Tetragonal VAgGa from first principles

The starting structure is a calculated one from the Alexandria database (agm002029333).

Method
Structure relaxed by r2SCAN in a DFT program. Relaxed separately: the hybrid HSE06.

Computing times, on virtual CPUs of a shared Intel Xeon server
Method | k-points | One run
r2SCAN | 11×11×4 | 61 s on 1 CPU
r2SCAN+SOC | 11×11×4 | 2.1 min on 16 CPUs
HSE12 | 9×9×3 | 96 s on 2 CPUs
HSE06 | 9×9×3 | 66 s on 2 CPUs
PBEsol+DMFT (w2dynamics) | 14×14×4 | not given
One run is the wall time to compute the 6-atom cell from scratch, at fixed geometry with those k-points, plus any analysis of its bands, orbitals and charges, which differs between methods. DMFT's k-points and times are for primitive cells, which can have fewer atoms, and one run covers its bands and all the iterations of its loop.

The plasma energy is the unscreened one, from the bands' slopes on the Fermi surface, which was sampled on a fine grid of its own, and not on the k-mesh. It is not the plasmon's energy, which is shifted by transitions between bands. Among metals that have been measured, Drude fits to optical data mostly come within 10% of such values for simple and noble metals. They are up to about 40% lower for transition metals and their compounds, and lower still for strongly correlated ones. The mean over directions is a root mean square, and can be far from the value in any one direction: here the values in the basal plane and along c differ by a factor of up to 3.1. The resistivity is only the part that phonons cause in a perfect, ordered crystal, by the Boltzmann equation with harmonic phonons and no thermal expansion. In tests, half of 74 compounds measured 1.1 to 2 times r2SCAN's value, or 1.2 to 2.1 times PBEsol's, in part from their defects. A quarter measured more, carbides often several times as much, and a few about a third less than was computed. The mean over directions is the inverse of the mean conductivity, and is near a polycrystal's value. HSE06 tends to make a metal's bands too wide and its moments too large, so a GGA is often nearer to measurement.

Structure
The crystal is tetragonal (P4/nmm). Its primitive cell in POSCAR format:
VAgGa
1.0
3.1198 0 0
0 3.1198 0
0 0 9.3348
V Ga Ag
2 2 2
Direct
0.5 0 0.0622
0 0.5 0.9378
0.5 0 0.7782
0 0.5 0.2218
0.5 0 0.3958
0 0.5 0.6042

Stability
At 0 K, r2SCAN finds no imaginary vibration in a supercell of 192 atoms.

Properties
Property | r2SCAN | HSE06
Formation energy (eV/atom) | −0.113 | −0.158
Volume per atom (Å³) | 15.14 | 15.25
Resistivity from phonons at 300 K (mean over directions), in μΩ cm | 19.5 | n/a
Drude plasma energy (mean over directions), in eV | 4.49 | n/a

It has no band gap in r2SCAN, and the states at the Fermi level are mainly V d. It has none in HSE12 or HSE06 either. Dynamical mean-field theory (PBEsol+DMFT in w2dynamics; U = 4.9 eV and J = 0.64 eV on V d) describes the paramagnet at 600 K. Such results depend on U and J. The paramagnet is a Fermi liquid. It has a mass enhancement of 1.3 and no large unscreened d moment.